Relaxed structures: BaSrTi2O6

One point defect at a time was put into BaSrTi2O6: O vacancy (site 2 of 4); O interstitial. The perfect cell has 30 atoms. Its lattice was held, and the atoms relaxed.

BaSrTi2O6 (Cm), relaxed in PBEsol (Quantum ESPRESSO):
{"group": "Cm", "cell": {"a": 7.949, "b": 7.855, "c": 3.934, "beta": 90.12}, "sites": [["Ba", "2a", 0.0007, 0, 0.001], ["O", "2a", 0.2412, 0.5, 0.5093], ["O", "2a", 0.2459, 0, 0.5096], ["O", "4b", 0.2434, 0.2516, 0.0102], ["O", "4b", 0.492, 0.2444, 0.508], ["Sr", "2a", 0.0067, 0.5, 0.9963], ["Ti", "4b", 0.2573, 0.2492, 0.4938]]}

A neutral O vacancy (site 2 of 4) in BaSrTi2O6 (Cm), 30-atom cell, spin-polarized, relaxed in PBEsol (Quantum ESPRESSO):
29
Lattice="3.9875 -3.9273 -3.9294 -3.9875 -3.9273 3.9294 -7.9359 0 -3.9435" pbc="T T T"
O -1.832 -3.966 -5.907
O -5.92 -5.908 -3.963
Ba -3.946 -3.938 -3.963
Sr 0.052 -3.892 -3.917
O -2.009 -1.961 -3.916
O -5.81 -1.927 -3.917
Ti -9.825 -5.875 -1.996
O -7.897 -5.861 -2.022
Ti -5.909 -5.897 -1.986
O -3.953 -5.911 -1.987
Ti -1.998 -5.897 -1.987
O -0.009 -5.861 -1.953
Ti 1.917 -5.875 -1.977
O -9.887 -3.926 -2.014
O -5.925 -3.909 -2.003
O -1.982 -3.909 -1.971
O 1.98 -3.926 -1.96
O -7.948 -2.014 -2.039
Ti -6.113 -1.971 -2.002
Ti -1.794 -1.971 -1.971
O 0.041 -2.014 -1.936
Sr -7.96 -3.892 -0.056
O -5.897 -1.96 -0.058
O -2.097 -1.927 -0.058
Ba 0.014 -7.838 -0.015
O -1.987 -5.908 -0.011
Sr 0.014 -3.986 -0.015
Ba -3.961 -3.938 -0.01
O -6.075 -3.966 1.933

A neutral O interstitial in BaSrTi2O6 (Cm), 30-atom cell, relaxed in PBEsol (Quantum ESPRESSO):
31
Lattice="3.9875 -3.9273 -3.9294 -3.9875 -3.9273 3.9294 -7.9359 0 -3.9435" pbc="T T T"
O -1.862 -3.842 -5.961
O -5.986 -5.824 -4.017
O -1.973 -5.798 -4.019
Ba -3.94 -3.8 -3.992
Sr 0 -3.836 -4.021
O -5.912 -1.827 -4.017
Ti -2.075 -5.858 -2.053
Ti -5.987 -5.759 -2.102
Ti 1.836 -5.833 -2.086
O -0.011 -5.728 -2.076
O -7.5 -2.818 -2.085
Ti -1.932 -1.916 -2.072
O -3.917 -5.932 -2.048
O -7.933 -5.737 -2.045
O -5.641 -3.971 -2.044
O -1.963 -3.842 -2.042
O 1.92 -3.796 -2.037
O 0.003 -1.919 -2.033
Ti -5.848 -1.823 -2.022
O -3.944 -1.823 -2.022
O -8.108 -1.509 -2.038
Sr -0.073 -3.919 -0.234
Ba -0.021 -7.748 -0.112
O -5.963 -5.816 -0.055
O -1.963 -5.787 -0.083
Ba -3.968 -3.871 -0.076
O -1.996 -1.883 -0.074
Sr -7.974 -3.909 0.036
Ti -1.978 -5.819 1.914
O -5.947 -3.844 1.888
O -2.036 -3.81 1.886
